Crystal record: Zr2CSb (R-3m)

This crystal was modelled from Ti2CSb (R-3m) by replacing Ti by Zr.

Method
r2SCAN: meta-GGA DFT (our DFT code), gave the structure
PBEsol: plane-wave DFT (our DFT code), relaxed for itself

Computing times, on virtual CPUs of a shared Intel Xeon server
Method | k-points | One run
r2SCAN (our DFT code) | 13×13×13 | 2.2 min on 1 CPU
PBEsol (our DFT code) | 13×13×13 | 82 s on 1 CPU
LAK (VASP) | 13×13×13 | not given
MS1 (VASP) | 13×13×13 | not given
HSE06 (our DFT code) | 11×11×11 | 56 s on 8 CPUs
One run is the wall time to compute the 4-atom cell from scratch, at fixed geometry with those k-points, plus any analysis of its bands, orbitals and charges, which differs between methods.

The formation energy's elemental references include diamond-cubic C. The plasma energy is the unscreened one, from the bands' slopes on the Fermi surface, which was sampled on a fine grid of its own, and not on the k-mesh. It is not the plasmon's energy, which is shifted by transitions between bands. Among metals that have been measured, Drude fits to optical data mostly come within 10% of such values for simple and noble metals. They are up to about 40% lower for transition metals and their compounds, and lower still for strongly correlated ones. The mean over directions is a root mean square, and can be far from the value in any one direction: here the values in the basal plane and along c differ by a factor of up to 1.8. The resistivity is only the part that phonons cause in a perfect, ordered crystal, by the Boltzmann equation with harmonic phonons and no thermal expansion. In tests, half of 74 compounds measured 1.1 to 2 times r2SCAN's value, or 1.2 to 2.1 times PBEsol's, in part from their defects. A quarter measured more, carbides often several times as much, and a few about a third less than was computed. The mean over directions is the inverse of the mean conductivity, and is near a polycrystal's value.

Properties
Formation energy (eV/atom): r2SCAN gives −0.869, PBEsol gives −0.824
Volume per atom (Å³): r2SCAN gives 18.27, PBEsol gives 17.72
Resistivity from phonons at 300 K (mean over directions), in μΩ cm: r2SCAN gives 38.2, PBEsol gives 31.0
Drude plasma energy (mean over directions), in eV: r2SCAN gives 4.89, PBEsol gives 5.20

It has no band gap in r2SCAN, and the states at the Fermi level are mainly Zr d and Sb p. It has none in HSE06 either.

Stability
At 0 K, r2SCAN finds no imaginary vibration in a supercell of 500 atoms.

Structure
data_Zr2CSb
_symmetry_space_group_name_H-M 'R-3m'
_symmetry_Int_Tables_number 166
_cell_length_a 3.47
_cell_length_b 3.47
_cell_length_c 21.023
_cell_angle_alpha 90
_cell_angle_beta 90
_cell_angle_gamma 120
loop_
_atom_site_label
_atom_site_fract_x
_atom_site_fract_y
_atom_site_fract_z
C1 0 0 0
Zr1 0 0 0.2764
Sb1 0 0 0.5